Relaxed structures from a DFT study of Gd on Si's site in Si2CN4 (Aea2)

They can include metastable forms and reference structures, such as a clean host or a free molecule. Learned potentials proposed many of the starting structures, and made any amorphous part.

A periodic cell (12 C, 48 N and 24 Si atoms), relaxed in r2SCAN:
84
Lattice="10.9346 0 0 5.4673 -6.963 -7.2743 5.4673 6.963 -7.2743" pbc="T T T"
C 10.934 0.001 -14.311
C 16.401 0.001 -14.311
N 13.823 -1.196 -11.854
N 19.29 -1.196 -11.854
C 13.668 -0.001 -11.885
C 19.135 -0.001 -11.885
N 13.513 1.194 -11.857
N 18.98 1.194 -11.857
Si 7.67 -4.146 -9.702
Si 13.137 -4.145 -9.702
Si 10.404 -2.818 -9.702
Si 15.871 -2.818 -9.702
Si 11.467 2.818 -9.702
Si 16.934 2.818 -9.702
Si 8.733 4.145 -9.703
Si 14.201 4.145 -9.702
C 10.935 0 -9.46
C 16.402 0 -9.46
N 10.78 -1.195 -9.431
N 16.247 -1.195 -9.432
N 11.089 1.196 -9.429
N 16.557 1.196 -9.429
N 11.621 -3.787 -8.953
N 17.088 -3.787 -8.954
N 8.887 -3.176 -8.954
N 14.355 -3.176 -8.954
N 7.516 3.175 -8.954
N 12.983 3.175 -8.954
N 10.249 3.788 -8.954
N 15.717 3.788 -8.954
Si 5.999 -4.145 -7.277
Si 11.466 -4.145 -7.277
Si 8.733 -2.818 -7.277
Si 14.2 -2.818 -7.278
Si 7.669 2.817 -7.278
Si 13.137 2.817 -7.278
Si 10.403 4.145 -7.278
Si 15.871 4.145 -7.277
N 5.62 -5.767 -7.005
N 11.088 -5.767 -7.005
N 8.354 -1.196 -7.006
N 13.822 -1.196 -7.006
C 8.2 -0.001 -7.037
C 13.668 -0.001 -7.037
N 8.045 1.195 -7.008
N 13.512 1.195 -7.008
N 5.311 5.768 -7.008
N 10.778 5.768 -7.008
N 7.516 -3.788 -6.529
N 12.983 -3.788 -6.529
N 10.249 -3.175 -6.529
N 15.716 -3.175 -6.529
N 6.154 3.176 -6.529
N 11.621 3.176 -6.529
N 8.887 3.786 -6.529
N 14.354 3.786 -6.529
Si 7.669 -4.146 -4.852
Si 13.136 -4.146 -4.852
Si 4.935 -2.816 -4.852
Si 10.402 -2.817 -4.852
Si 6 2.818 -4.852
Si 11.467 2.818 -4.852
Si 8.734 4.145 -4.853
Si 14.201 4.145 -4.853
N 5.311 -1.194 -4.583
N 10.778 -1.194 -4.583
C 5.466 0.002 -4.611
C 10.934 0.002 -4.611
N 5.621 1.197 -4.58
N 11.088 1.197 -4.58
N 6.153 -3.787 -4.105
N 11.62 -3.787 -4.105
N 3.419 -3.176 -4.105
N 8.886 -3.176 -4.105
N 7.517 3.175 -4.105
N 12.984 3.175 -4.105
N 4.783 3.788 -4.104
N 10.25 3.788 -4.104
N 2.888 -1.196 -2.155
N 8.355 -1.195 -2.154
C 2.734 0 -2.186
C 8.201 0 -2.186
N 2.578 1.195 -2.157
N 8.045 1.195 -2.157

A periodic cell (12 C, 1 Gd, 48 N and 23 Si atoms, charge -1), relaxed in r2SCAN:
84
Lattice="10.9346 0 0 5.4673 -6.963 -7.2743 5.4673 6.963 -7.2743" pbc="T T T"
C 16.352 0.045 -14.352
C 10.904 -0.389 -13.585
N 10.876 0.574 -12.861
N 13.69 -1.158 -11.992
N 19.232 -1.216 -11.866
C 19.073 -0.017 -11.907
N 18.874 1.17 -11.895
C 13.664 0.039 -11.821
N 13.638 1.23 -11.604
Si 7.643 -4.103 -9.772
Si 15.858 -2.727 -9.764
Si 16.976 2.849 -9.75
Si 13.161 -4.126 -9.731
Si 10.414 -2.796 -9.741
Si 11.48 2.849 -9.736
Si 8.752 4.181 -9.724
Si 14.231 4.155 -9.719
N 10.721 -1.154 -9.476
N 15.949 -1.059 -9.486
C 10.905 0.039 -9.494
C 16.355 0.072 -9.508
N 16.747 1.21 -9.465
N 11.076 1.232 -9.429
N 17.108 -3.632 -9.177
N 11.648 -3.748 -8.994
N 8.928 -3.246 -8.994
N 14.383 -3.199 -8.969
N 7.531 3.24 -8.965
N 12.996 3.2 -8.979
N 15.731 3.745 -8.986
N 10.272 3.842 -8.98
Gd 5.815 -4.864 -7.344
Si 11.467 -4.098 -7.313
Si 8.711 -2.906 -7.297
Si 14.195 -2.777 -7.293
Si 7.698 2.77 -7.315
Si 13.155 2.847 -7.303
Si 15.929 4.103 -7.319
Si 10.407 4.174 -7.3
N 13.625 -1.179 -7.156
N 5.5 5.701 -7.196
N 11.022 -5.72 -7.091
N 8.229 -1.272 -7.105
C 8.182 -0.066 -7.135
C 13.592 0.024 -7.114
N 8.134 1.145 -7.113
N 13.542 1.228 -7.017
N 10.735 5.811 -7.012
N 12.988 -3.8 -6.566
N 10.294 -3.078 -6.578
N 6.168 3.066 -6.559
N 11.64 3.222 -6.559
N 8.889 3.777 -6.574
N 14.391 3.816 -6.581
N 7.672 -3.976 -6.511
N 15.642 -3.104 -6.512
Si 13.149 -4.137 -4.885
Si 4.939 -2.812 -4.887
Si 10.423 -2.752 -4.893
Si 6.023 2.802 -4.867
Si 11.467 2.887 -4.873
Si 14.231 4.147 -4.905
Si 8.719 4.197 -4.915
Si 7.733 -4.147 -4.843
N 10.809 -1.122 -4.619
C 10.899 0.081 -4.64
N 10.976 1.286 -4.594
N 5.274 -1.177 -4.537
C 5.457 0.011 -4.549
N 5.628 1.207 -4.48
N 13.061 3.091 -4.209
N 4.824 3.831 -4.158
N 10.255 3.929 -4.192
N 6.196 -3.741 -4.125
N 11.641 -3.726 -4.142
N 3.435 -3.203 -4.096
N 8.92 -3.103 -4.122
N 7.55 3.175 -4.14
N 2.935 -1.116 -2.262
C 2.608 0.035 -2.15
C 8.229 0.011 -2.183
N 8.398 -1.18 -2.141
N 8.081 1.211 -2.144
N 2.236 1.188 -1.975

A periodic cell (12 C, 1 Gd, 48 N and 23 Si atoms, charge +1, atomic moments summing to 1.4 μB), relaxed in r2SCAN:
84
Lattice="10.9346 0 0 5.4673 -6.963 -7.2743 5.4673 6.963 -7.2743" pbc="T T T"
C 16.369 0.049 -14.355
C 10.865 -0.429 -13.445
N 10.876 0.542 -12.727
N 13.706 -1.16 -11.966
N 19.2 -1.214 -11.894
C 19.057 -0.012 -11.935
N 18.889 1.182 -11.934
C 13.694 0.042 -11.849
N 13.671 1.243 -11.693
Si 7.645 -4.116 -9.772
Si 15.859 -2.713 -9.763
Si 13.148 -4.109 -9.731
Si 10.399 -2.772 -9.748
Si 11.498 2.853 -9.716
Si 16.984 2.878 -9.745
Si 8.775 4.184 -9.736
Si 14.243 4.195 -9.701
N 10.63 -1.127 -9.461
C 10.899 0.051 -9.477
C 16.423 0.077 -9.477
N 16.75 1.234 -9.456
N 16.088 -1.079 -9.426
N 11.158 1.227 -9.412
N 17.09 -3.657 -9.129
N 11.639 -3.713 -8.995
N 8.909 -3.249 -8.993
N 14.369 -3.145 -8.993
N 13.009 3.236 -8.971
N 7.538 3.272 -8.968
N 10.279 3.844 -8.981
N 15.745 3.773 -8.971
Gd 5.912 -5.077 -7.381
Si 11.476 -4.103 -7.326
Si 8.72 -2.863 -7.31
Si 14.224 -2.785 -7.306
Si 7.704 2.787 -7.319
Si 13.138 2.848 -7.302
Si 15.915 4.07 -7.297
Si 10.405 4.185 -7.299
N 11.072 -5.72 -7.093
N 8.241 -1.259 -7.078
N 13.909 -1.153 -7.057
C 8.177 -0.053 -7.135
C 13.687 0.032 -7.073
N 8.116 1.154 -7.146
N 5.449 5.704 -7.098
N 13.464 1.216 -7.027
N 10.716 5.822 -7.019
N 12.986 -3.742 -6.565
N 10.272 -3.123 -6.568
N 6.176 3.077 -6.552
N 11.632 3.233 -6.555
N 8.889 3.785 -6.568
N 14.386 3.788 -6.566
N 7.656 -3.932 -6.499
N 15.647 -3.321 -6.519
Si 13.153 -4.126 -4.886
Si 4.967 -2.852 -4.901
Si 10.435 -2.745 -4.886
Si 6.013 2.787 -4.858
Si 11.456 2.879 -4.879
Si 14.214 4.149 -4.894
Si 8.717 4.184 -4.907
Si 7.751 -4.113 -4.805
N 5.339 -1.204 -4.774
N 10.848 -1.12 -4.686
C 5.478 -0.014 -4.667
C 10.904 0.084 -4.666
N 10.952 1.289 -4.576
N 5.606 1.181 -4.503
N 13.042 3.09 -4.193
N 4.812 3.83 -4.156
N 10.257 3.926 -4.175
N 6.211 -3.746 -4.11
N 11.65 -3.717 -4.138
N 3.454 -3.189 -4.115
N 8.933 -3.074 -4.105
N 7.542 3.167 -4.139
N 2.978 -1.09 -2.287
C 2.602 0.036 -2.151
N 8.477 -1.129 -2.129
C 8.254 0.053 -2.149
N 8.066 1.246 -2.078
N 2.18 1.178 -1.938

A periodic cell (12 C, 1 Gd, 48 N and 23 Si atoms, charge +3), relaxed in r2SCAN:
84
Lattice="10.9346 0 0 5.4673 -6.963 -7.2743 5.4673 6.963 -7.2743" pbc="T T T"
C 16.389 -0.073 -14.446
C 10.614 0.058 -13.841
N 13.693 1.202 -12.376
C 13.7 0.011 -12.124
N 13.703 -1.165 -11.873
N 18.792 1.158 -11.856
C 19.099 -0.011 -11.825
N 19.382 -1.186 -11.746
N 15.754 -3.013 -11.373
N 11.751 3.004 -11.195
Si 13.231 -4.228 -9.808
Si 8.872 4.146 -9.765
Si 7.654 -4.174 -9.685
Si 10.447 -2.822 -9.69
Si 15.933 -2.648 -9.673
Si 16.994 2.954 -9.699
Si 14.228 4.062 -9.618
N 16.571 1.338 -9.453
Si 11.556 2.717 -9.532
N 10.654 -1.204 -9.404
C 16.328 0.159 -9.418
N 16.043 -1.015 -9.323
C 10.928 -0.037 -9.316
N 17.108 -3.69 -9.063
N 11.195 1.123 -9.15
N 14.44 -3.304 -8.965
N 7.591 3.296 -8.98
N 8.983 -3.373 -8.914
N 10.336 3.77 -8.923
N 15.782 3.94 -8.926
N 11.856 -3.57 -8.815
N 13.082 3.078 -8.822
Si 13.325 -2.755 -7.777
N 10.911 -5.842 -7.396
N 13.349 -1.171 -7.387
Si 8.727 -2.728 -7.342
Si 7.716 2.906 -7.304
Si 11.346 -4.261 -7.22
N 8.446 -1.104 -7.244
C 8.244 0.086 -7.169
Si 10.475 4.097 -7.233
Si 15.913 4.251 -7.231
C 13.475 0.009 -7.125
N 8.057 1.265 -7.056
Si 13.213 2.79 -7.134
N 10.935 5.711 -6.957
N 5.37 5.895 -7.034
N 13.616 1.156 -6.806
N 12.892 -3.844 -6.534
N 10.138 -3.257 -6.482
N 11.645 3.084 -6.452
N 6.2 3.242 -6.544
N 8.936 3.835 -6.525
N 14.41 3.834 -6.474
N 4.995 -5.709 -6.412
N 6.11 -2.88 -6.377
N 7.288 -3.329 -6.281
Si 13.194 -4.143 -4.864
Si 6.042 2.792 -4.899
Si 8.766 4.201 -4.862
Si 10.416 -2.781 -4.835
Si 14.255 4.149 -4.793
Si 7.751 -4.209 -4.737
Si 5.212 -2.917 -4.74
N 10.617 -1.081 -4.748
Si 11.475 2.857 -4.749
C 5.604 -0.059 -4.62
N 5.726 1.139 -4.637
N 5.486 -1.263 -4.524
C 10.805 0.087 -4.538
N 3.597 -3.246 -4.197
N 10.94 1.269 -4.213
N 7.572 3.138 -4.151
N 11.722 -3.61 -4.094
N 13.069 3.098 -4.104
N 4.851 3.723 -4.061
N 8.958 -3.238 -4.014
N 3.108 -1.121 -2.337
N 8.171 -1.279 -2.203
C 8.114 -0.095 -2.234
C 2.642 -0.03 -2.191
N 8.203 1.136 -2.159
N 2.104 1.072 -1.998
Gd 10.601 1.372 -1.448

A periodic cell (12 C, 1 Gd, 48 N and 23 Si atoms, atomic moments summing to 0.7 μB), relaxed in r2SCAN:
84
Lattice="10.9346 0 0 5.4673 -6.963 -7.2743 5.4673 6.963 -7.2743" pbc="T T T"
C 16.355 0.038 -14.356
C 10.837 -0.397 -13.49
N 10.815 0.577 -12.777
N 13.691 -1.17 -11.965
N 19.204 -1.224 -11.87
C 19.047 -0.024 -11.913
N 18.855 1.165 -11.907
C 13.671 0.031 -11.828
N 13.637 1.226 -11.645
Si 7.627 -4.113 -9.769
Si 15.852 -2.714 -9.765
Si 13.154 -4.121 -9.736
Si 10.402 -2.796 -9.746
Si 11.49 2.839 -9.726
Si 16.973 2.878 -9.75
Si 8.77 4.181 -9.741
Si 14.225 4.173 -9.715
N 10.676 -1.154 -9.472
N 16.026 -1.062 -9.457
C 10.899 0.033 -9.489
C 16.378 0.088 -9.494
N 16.724 1.241 -9.462
N 11.109 1.22 -9.423
N 17.079 -3.656 -9.151
N 11.638 -3.745 -8.999
N 8.912 -3.26 -8.993
N 14.358 -3.15 -8.994
N 13.005 3.2 -8.975
N 7.529 3.276 -8.971
N 10.275 3.832 -8.983
N 15.735 3.786 -8.981
Gd 5.91 -5.016 -7.382
Si 11.463 -4.11 -7.322
Si 8.709 -2.891 -7.3
Si 14.205 -2.799 -7.308
Si 7.696 2.784 -7.325
Si 13.144 2.84 -7.3
Si 15.914 4.096 -7.306
Si 10.406 4.171 -7.301
N 8.106 1.149 -7.156
N 11.034 -5.728 -7.094
N 8.237 -1.265 -7.1
N 13.803 -1.176 -7.067
C 8.172 -0.06 -7.15
C 13.658 0.02 -7.071
N 5.458 5.719 -7.125
N 13.506 1.216 -7.008
N 10.725 5.808 -7.018
N 12.983 -3.783 -6.568
N 10.284 -3.1 -6.579
N 6.169 3.082 -6.561
N 11.633 3.218 -6.556
N 8.888 3.776 -6.572
N 14.383 3.8 -6.573
N 7.66 -3.958 -6.505
N 15.637 -3.277 -6.523
Si 13.145 -4.141 -4.885
Si 4.961 -2.855 -4.905
Si 10.427 -2.748 -4.896
Si 6.014 2.787 -4.87
Si 11.453 2.878 -4.874
Si 14.215 4.141 -4.898
Si 8.713 4.186 -4.911
Si 7.746 -4.14 -4.83
N 5.302 -1.203 -4.717
C 10.889 0.083 -4.652
N 10.818 -1.121 -4.65
C 5.467 -0.014 -4.646
N 10.948 1.287 -4.583
N 5.619 1.181 -4.512
N 13.045 3.082 -4.197
N 4.811 3.818 -4.159
N 10.253 3.928 -4.186
N 6.209 -3.749 -4.115
N 11.645 -3.714 -4.143
N 3.451 -3.211 -4.116
N 8.928 -3.098 -4.116
N 7.542 3.159 -4.145
N 3.001 -1.091 -2.304
C 2.612 0.033 -2.162
C 8.229 0.03 -2.169
N 8.381 -1.163 -2.149
N 8.102 1.232 -2.105
N 2.186 1.171 -1.955

A periodic cell (12 C, 1 Gd, 48 N and 23 Si atoms, charge +2, atomic moments summing to 0.6 μB), relaxed in r2SCAN:
84
Lattice="10.9346 0 0 5.4673 -6.963 -7.2743 5.4673 6.963 -7.2743" pbc="T T T"
C 16.391 -0.069 -14.455
C 10.632 -0.027 -13.788
N 13.703 1.203 -12.287
C 13.697 0.013 -12.071
N 18.786 1.167 -11.865
N 13.687 -1.175 -11.844
N 19.362 -1.183 -11.769
C 19.089 -0.003 -11.84
N 15.756 -3.002 -11.391
N 11.761 3.037 -11.206
Si 13.245 -4.236 -9.811
Si 8.877 4.153 -9.782
Si 7.664 -4.17 -9.698
Si 10.441 -2.812 -9.687
Si 15.932 -2.629 -9.695
Si 17.008 2.96 -9.715
Si 11.562 2.739 -9.559
Si 14.24 4.049 -9.634
N 16.597 1.34 -9.477
N 10.67 -1.192 -9.419
N 15.998 -0.993 -9.355
C 16.32 0.17 -9.444
C 10.933 -0.022 -9.334
N 11.194 1.141 -9.175
N 17.127 -3.642 -9.109
N 14.453 -3.303 -8.964
N 7.601 3.291 -8.987
N 8.989 -3.382 -8.918
N 10.336 3.779 -8.929
N 15.789 3.918 -8.926
N 11.865 -3.564 -8.821
N 13.081 3.092 -8.825
Gd 16.074 -5.472 -8.563
Si 13.327 -2.752 -7.786
N 10.932 -5.84 -7.411
N 13.337 -1.165 -7.405
Si 8.639 -2.783 -7.316
N 8.445 -1.125 -7.324
Si 7.728 2.873 -7.311
Si 11.335 -4.247 -7.225
C 8.257 0.059 -7.21
Si 10.466 4.098 -7.241
Si 15.93 4.207 -7.232
C 13.465 0.014 -7.141
N 8.1 1.246 -7.07
Si 13.207 2.799 -7.142
N 10.925 5.715 -6.961
N 5.43 5.833 -7.01
N 13.607 1.161 -6.822
N 12.892 -3.839 -6.544
N 10.118 -3.266 -6.488
N 11.643 3.094 -6.457
N 6.203 3.184 -6.545
N 8.927 3.835 -6.533
N 14.416 3.826 -6.48
N 5.985 -2.918 -6.409
N 4.975 -5.811 -6.295
N 7.286 -3.407 -6.339
Si 13.207 -4.125 -4.87
Si 6.046 2.776 -4.884
Si 8.76 4.21 -4.87
Si 7.733 -4.167 -4.81
Si 5.24 -2.881 -4.788
Si 10.405 -2.78 -4.847
N 10.621 -1.078 -4.764
Si 11.476 2.856 -4.752
Si 14.264 4.152 -4.801
C 5.581 -0.046 -4.504
C 10.804 0.091 -4.547
N 5.714 1.157 -4.536
N 5.438 -1.237 -4.37
N 3.607 -3.231 -4.211
N 10.941 1.273 -4.232
N 7.585 3.129 -4.152
N 11.73 -3.595 -4.106
N 13.082 3.088 -4.123
N 4.863 3.751 -4.07
N 8.966 -3.245 -4.019
N 3.066 -1.119 -2.322
N 8.222 -1.273 -2.196
C 8.169 -0.09 -2.217
C 2.603 -0.027 -2.177
N 8.255 1.143 -2.126
N 2.07 1.079 -1.984

A periodic cell (12 C, 1 Gd, 48 N and 23 Si atoms, atomic moments summing to 0.7 μB), relaxed in r2SCAN:
84
Lattice="10.9346 0 0 5.4673 -6.963 -7.2743 5.4673 6.963 -7.2743" pbc="T T T"
C 20.952 -0.224 -14.278
C 16.499 0.027 -14.284
N 13.145 1.203 -12.385
C 13.543 0.078 -12.1
N 19.272 -1.19 -11.838
N 13.896 -1.04 -11.839
C 19.118 0.01 -11.816
N 18.952 1.203 -11.722
Si 7.688 -4.092 -9.691
Si 13.177 -4.137 -9.724
Si 10.463 -2.798 -9.703
Si 15.912 -2.797 -9.679
Si 11.499 2.849 -9.668
Si 16.985 2.849 -9.67
Si 14.236 4.117 -9.656
Si 8.795 4.198 -9.677
C 10.984 0.02 -9.482
N 11.085 1.222 -9.476
N 10.886 -1.182 -9.44
N 16.204 -1.152 -9.366
C 16.445 0.028 -9.405
N 16.68 1.214 -9.382
N 17.097 -3.804 -9.084
N 8.941 -3.141 -8.963
N 11.666 -3.787 -8.944
N 14.393 -3.213 -8.939
N 13.017 3.149 -8.907
N 7.552 3.287 -8.921
N 10.296 3.829 -8.912
N 15.752 3.788 -8.918
Gd 6.06 -5.084 -7.294
Si 11.507 -4.121 -7.261
Si 14.255 -2.838 -7.264
Si 8.791 -2.7 -7.296
Si 7.731 2.923 -7.251
N 8.593 -1.034 -7.16
Si 13.16 2.801 -7.227
Si 10.471 4.188 -7.237
Si 15.908 4.156 -7.247
N 14.905 -6.134 -7.051
N 13.925 -1.195 -7.052
C 8.373 0.144 -7.084
N 11.106 -5.732 -6.967
C 13.717 -0.01 -7.026
N 8.185 1.329 -6.954
N 10.948 5.789 -6.991
N 13.512 1.177 -6.941
N 5.362 5.784 -6.948
N 13.006 -3.746 -6.483
N 7.57 -3.525 -6.482
N 10.295 -3.137 -6.518
N 6.205 3.203 -6.519
N 11.639 3.164 -6.488
N 14.385 3.785 -6.515
N 8.918 3.943 -6.52
N 15.694 -3.302 -6.45
Si 7.682 -4.023 -4.881
Si 13.183 -4.13 -4.808
Si 4.972 -2.789 -4.844
Si 10.436 -2.815 -4.824
Si 11.49 2.839 -4.799
Si 6.056 2.866 -4.848
Si 14.238 4.155 -4.843
Si 8.783 4.26 -4.837
N 5.338 -1.147 -4.696
C 5.525 0.044 -4.661
N 10.701 -1.165 -4.561
C 10.886 0.029 -4.568
N 5.706 1.234 -4.57
N 11.053 1.223 -4.508
N 11.673 -3.741 -4.07
N 3.469 -3.151 -4.061
N 13.072 3.106 -4.122
N 7.555 3.295 -4.103
N 4.828 3.82 -4.103
N 10.293 3.894 -4.112
N 6.207 -3.696 -4.049
N 8.966 -3.289 -4.032
N 8.006 1.162 -2.396
C 8.186 -0.024 -2.305
N 8.359 -1.216 -2.188
N 3.039 -1.085 -2.219
C 2.75 0.065 -2.052
N 2.424 1.226 -1.809

A periodic cell (12 C, 1 Gd, 48 N and 23 Si atoms, charge -1), relaxed in r2SCAN:
84
Lattice="10.9346 0 0 5.4673 -6.963 -7.2743 5.4673 6.963 -7.2743" pbc="T T T"
C 16.37 0.065 -14.39
C 10.907 -0.364 -13.54
N 10.873 0.584 -12.796
N 13.745 -1.122 -11.999
N 19.244 -1.201 -11.865
C 19.066 -0.006 -11.921
N 18.844 1.178 -11.923
C 13.702 0.075 -11.834
N 13.658 1.265 -11.62
Si 7.669 -4.133 -9.792
Si 10.419 -2.772 -9.752
Si 15.914 -2.746 -9.77
Si 11.517 2.869 -9.752
Si 16.963 2.874 -9.768
Si 13.19 -4.067 -9.741
Si 8.758 4.144 -9.741
Si 14.252 4.216 -9.742
N 10.712 -1.129 -9.484
C 10.944 0.055 -9.51
C 16.411 0.067 -9.508
N 11.167 1.24 -9.452
N 16.573 1.261 -9.514
N 16.241 -1.12 -9.435
N 17.088 -3.777 -9.217
N 11.665 -3.718 -9.011
N 8.924 -3.22 -9.014
N 14.397 -3.103 -8.994
N 7.539 3.192 -8.987
N 13.026 3.256 -8.997
N 10.28 3.821 -8.998
N 15.757 3.829 -9.004
Gd 5.827 -4.865 -7.302
Si 11.496 -4.076 -7.332
Si 8.731 -2.892 -7.314
Si 14.221 -2.728 -7.305
Si 7.705 2.78 -7.322
Si 13.176 2.898 -7.322
Si 10.419 4.189 -7.328
Si 15.951 4.156 -7.33
N 5.514 5.757 -7.183
N 11.076 -5.704 -7.108
N 8.255 -1.262 -7.086
N 13.666 -1.13 -7.134
C 8.186 -0.058 -7.12
C 13.623 0.074 -7.116
N 8.115 1.152 -7.102
N 10.718 5.836 -7.073
N 13.565 1.279 -7.042
N 13.015 -3.765 -6.586
N 10.314 -3.068 -6.598
N 6.179 3.104 -6.571
N 11.663 3.268 -6.573
N 8.905 3.791 -6.59
N 14.411 3.861 -6.598
N 7.696 -3.963 -6.526
N 15.668 -3.073 -6.528
Si 7.759 -4.113 -4.856
Si 13.158 -4.124 -4.908
Si 4.953 -2.787 -4.898
Si 10.448 -2.724 -4.917
Si 6.046 2.831 -4.878
Si 11.491 2.912 -4.891
Si 8.745 4.226 -4.929
Si 14.248 4.169 -4.918
N 10.838 -1.097 -4.651
C 10.921 0.106 -4.685
N 10.99 1.31 -4.657
C 5.471 0.036 -4.558
N 5.242 -1.145 -4.539
N 5.689 1.225 -4.498
N 11.657 -3.699 -4.159
N 13.083 3.11 -4.224
N 7.569 3.218 -4.151
N 4.837 3.849 -4.167
N 10.281 3.953 -4.205
N 6.221 -3.707 -4.14
N 3.459 -3.22 -4.116
N 8.944 -3.066 -4.141
N 2.918 -1.172 -2.263
N 8.392 -1.118 -2.192
C 2.672 0.001 -2.183
C 8.266 0.079 -2.201
N 8.161 1.283 -2.13
N 2.391 1.176 -2.028

A periodic cell (24 C, 1 Gd, 96 N and 47 Si atoms, charge -1), relaxed in r2SCAN:
168
Lattice="0 -13.9259 0 0 0 -14.5487 10.9346 -6.963 -7.2743" pbc="T T T"
N 10.898 -8.228 -21.732
N 10.142 -17.078 -21.021
C 10.868 -7.379 -20.818
N 10.87 -20.357 -20.078
Si 7.644 -18.095 -19.397
Si 10.374 -16.766 -19.399
Si 8.734 -9.798 -19.413
C 8.115 -7.001 -19.156
C 10.894 -13.944 -19.086
N 8.296 -8.194 -19.13
N 7.895 -5.819 -19.126
N 10.703 -15.131 -19.043
N 7.534 -10.793 -18.661
N 10.259 -10.133 -18.673
N 8.869 -17.169 -18.615
Si 8.715 -16.781 -16.963
Si 7.683 -11.131 -16.981
Si 4.934 -9.798 -16.973
Si 10.408 -9.769 -16.996
Si 5.972 -4.148 -16.977
N 8.319 -15.154 -16.695
C 8.184 -13.957 -16.728
N 8.041 -12.759 -16.698
N 5.264 -8.159 -16.703
N 10.766 -8.146 -16.726
C 5.418 -6.964 -16.734
N 5.564 -5.766 -16.705
N 7.488 -17.745 -16.222
N 10.241 -17.114 -16.225
N 6.175 -10.748 -16.234
N 3.443 -10.227 -16.231
N 8.899 -10.153 -16.241
N 4.773 -3.152 -16.229
Si 7.641 -18.088 -14.552
Si 10.389 -16.752 -14.556
Gd 0.347 -11.865 -14.566
Si 6.012 -11.095 -14.553
Si 8.74 -9.791 -14.566
Si 2.211 -4.201 -14.561
Si 4.913 -16.737 -14.548
Si 3.248 -9.884 -14.534
C 2.72 -7.038 -14.369
N 2.636 -5.828 -14.357
N 5.256 -15.106 -14.272
N 10.735 -15.115 -14.296
C 5.438 -13.914 -14.309
C 10.903 -13.923 -14.326
N 5.613 -12.721 -14.288
N 2.811 -8.24 -14.331
N 8.335 -8.174 -14.298
C 8.166 -6.981 -14.314
N 7.991 -5.79 -14.267
N 6.135 -17.7 -13.799
N 8.868 -17.125 -13.824
N 7.542 -10.778 -13.813
N 4.832 -10.083 -13.819
N 10.258 -10.12 -13.813
N 0.682 -3.893 -13.814
N 3.404 -3.201 -13.803
N 2.196 -10.937 -13.747
Si 8.701 -16.732 -12.158
Si 2.253 -11.121 -12.081
Si 7.686 -11.103 -12.13
Si 4.951 -9.758 -12.135
Si 10.416 -9.762 -12.137
Si 0.527 -4.185 -12.126
Si 5.976 -4.123 -12.122
Si 3.238 -2.799 -12.136
N 8.235 -15.118 -11.965
C 10.906 -20.859 -11.895
N 2.832 -15.103 -11.905
C 8.158 -13.917 -11.92
N 10.8 -8.136 -11.872
C 5.468 -6.939 -11.875
C 2.758 -13.902 -11.773
N 8.076 -12.717 -11.812
N 5.342 -8.136 -11.849
N 0.142 -5.786 -11.775
N 5.596 -5.74 -11.832
N 2.693 -12.71 -11.586
N 7.5 -17.709 -11.381
N 10.225 -17.024 -11.428
N 0.711 -10.725 -11.372
N 6.17 -10.735 -11.386
N 3.45 -10.094 -11.36
N 8.899 -10.119 -11.394
N 2.042 -3.793 -11.385
N 4.763 -3.141 -11.384
Si 7.652 -18.069 -9.702
Si 4.914 -16.728 -9.706
Si 10.361 -16.699 -9.726
Si 0.542 -11.1 -9.71
Si 6.013 -11.1 -9.712
Si 3.281 -9.765 -9.692
Si 8.747 -9.79 -9.712
Si 2.196 -4.141 -9.709
N 10.486 -15.03 -9.467
C 0.004 -13.914 -9.472
C 5.468 -13.916 -9.463
C 10.872 -13.893 -9.483
N 8.384 -8.159 -9.456
C 8.196 -6.97 -9.473
N 5.24 -15.098 -9.431
N 0.176 -12.724 -9.403
N 5.691 -12.731 -9.432
N 2.928 -8.14 -9.386
C 2.751 -6.95 -9.435
N 2.578 -5.757 -9.415
N 8.026 -5.775 -9.419
N 6.13 -17.703 -8.963
N 7.519 -10.732 -8.959
N 10.241 -10.198 -8.97
N 4.796 -10.143 -8.953
N 0.685 -3.777 -8.962
N 3.403 -3.167 -8.957
N 8.875 -17.15 -8.938
N 2.053 -10.726 -8.947
Si 8.7 -16.74 -7.258
Si 2.2 -11.094 -7.276
Si 7.683 -11.11 -7.287
Si 4.954 -9.785 -7.282
Si 10.43 -9.837 -7.297
Si 0.524 -4.144 -7.289
Si 5.968 -4.141 -7.285
Si 3.246 -2.809 -7.283
N 8.17 -15.134 -7.108
C 8.124 -13.932 -7.092
C 5.446 -6.963 -7.058
N 2.858 -15.116 -7.008
C 2.713 -13.919 -7.042
N 2.567 -12.724 -7.012
N 8.066 -12.727 -7.019
N 5.325 -8.161 -7.012
N 0.131 -5.764 -7.021
N 5.563 -5.764 -7.048
N 7.472 -17.737 -6.525
N 0.687 -10.731 -6.526
N 6.17 -10.75 -6.53
N 8.902 -10.152 -6.538
N 3.437 -10.135 -6.542
N 2.041 -3.796 -6.538
N 4.758 -3.166 -6.534
Si 4.925 -16.741 -4.858
Si 6.011 -11.11 -4.856
Si 3.283 -9.798 -4.865
Si 2.204 -4.152 -4.862
Si 0.517 -11.075 -4.843
N 5.296 -15.116 -4.597
C 5.45 -13.922 -4.624
N 0.073 -12.695 -4.582
N 5.595 -12.726 -4.588
N 2.864 -8.179 -4.579
C 2.726 -6.98 -4.623
N 2.582 -5.782 -4.61
N 2.1 -10.833 -4.168
N 6.13 -17.705 -4.1
N 4.805 -10.123 -4.113
N 0.693 -3.779 -4.116
N 3.41 -3.171 -4.108
Si 2.153 -11.082 -2.458
Si 0.553 -4.148 -2.441
Si 3.262 -2.793 -2.434
N 2.937 -15.06 -2.231
N 0.312 -5.785 -2.171
C 2.609 -13.908 -2.127
N 2.242 -12.756 -1.956
N 0.677 -10.637 -1.86
N 2.049 -3.745 -1.674
